Relaxed structures: Mo4S6SeTe

In Mo4S6SeTe, one S atom in 18 (site 5 of 6) was replaced by P or Cl. All runs used one cell of 36 atoms, in which the atoms and the lattice relaxed.

P substituting for S (site 5 of 6) in Mo4S6SeTe (P3m1), 1 in 18, spin-polarized, relaxed in PBE+D3(BJ) (GPAW):
{"group": "P31m", "cell": {"a": 5.559, "c": 24.416}, "sites": [["Mo", "1a", 0, 0, 0.3628], ["Mo", "1a", 0, 0, 0.8734], ["Mo", "2b", "1/3", "2/3", 0.3622], ["Mo", "2b", "1/3", "2/3", 0.8734], ["Mo", "3c", 0, 0.6665, 0.125], ["Mo", "3c", 0, 0.6667, 0.6303], ["P", "1a", 0, 0, 0.1894], ["S", "1a", 0, 0, 0.0623], ["S", "1a", 0, 0, 0.567], ["S", "1a", 0, 0, 0.6937], ["S", "2b", "1/3", "2/3", 0.0617], ["S", "2b", "1/3", "2/3", 0.1879], ["S", "2b", "1/3", "2/3", 0.5671], ["S", "2b", "1/3", "2/3", 0.6937], ["S", "3c", 0, 0.6666, 0.8109], ["S", "3c", 0, 0.6692, 0.3006], ["Se", "3c", 0, 0.6668, 0.9436], ["Te", "3c", 0, 0.6661, 0.4427]]}

Cl substituting for S (site 5 of 6) in Mo4S6SeTe (P3m1), 1 in 18, spin-polarized, relaxed in PBE+D3(BJ) (GPAW):
{"group": "P31m", "cell": {"a": 5.554, "c": 24.623}, "sites": [["Cl", "1a", 0, 0, 0.8103], ["Mo", "1a", 0, 0, 0.1278], ["Mo", "1a", 0, 0, 0.6354], ["Mo", "2b", "1/3", "2/3", 0.1277], ["Mo", "2b", "1/3", "2/3", 0.6353], ["Mo", "3c", 0, 0.6545, 0.8761], ["Mo", "3c", 0, 0.6665, 0.3699], ["S", "1a", 0, 0, 0.307], ["S", "1a", 0, 0, 0.4327], ["S", "1a", 0, 0, 0.9364], ["S", "2b", "1/3", "2/3", 0.307], ["S", "2b", "1/3", "2/3", 0.4327], ["S", "2b", "1/3", "2/3", 0.8124], ["S", "2b", "1/3", "2/3", 0.94], ["S", "3c", 0, 0.6662, 0.6968], ["S", "3c", 0, 0.6665, 0.19], ["Se", "3c", 0, 0.667, 0.0582], ["Te", "3c", 0, 0.6666, 0.5556]]}
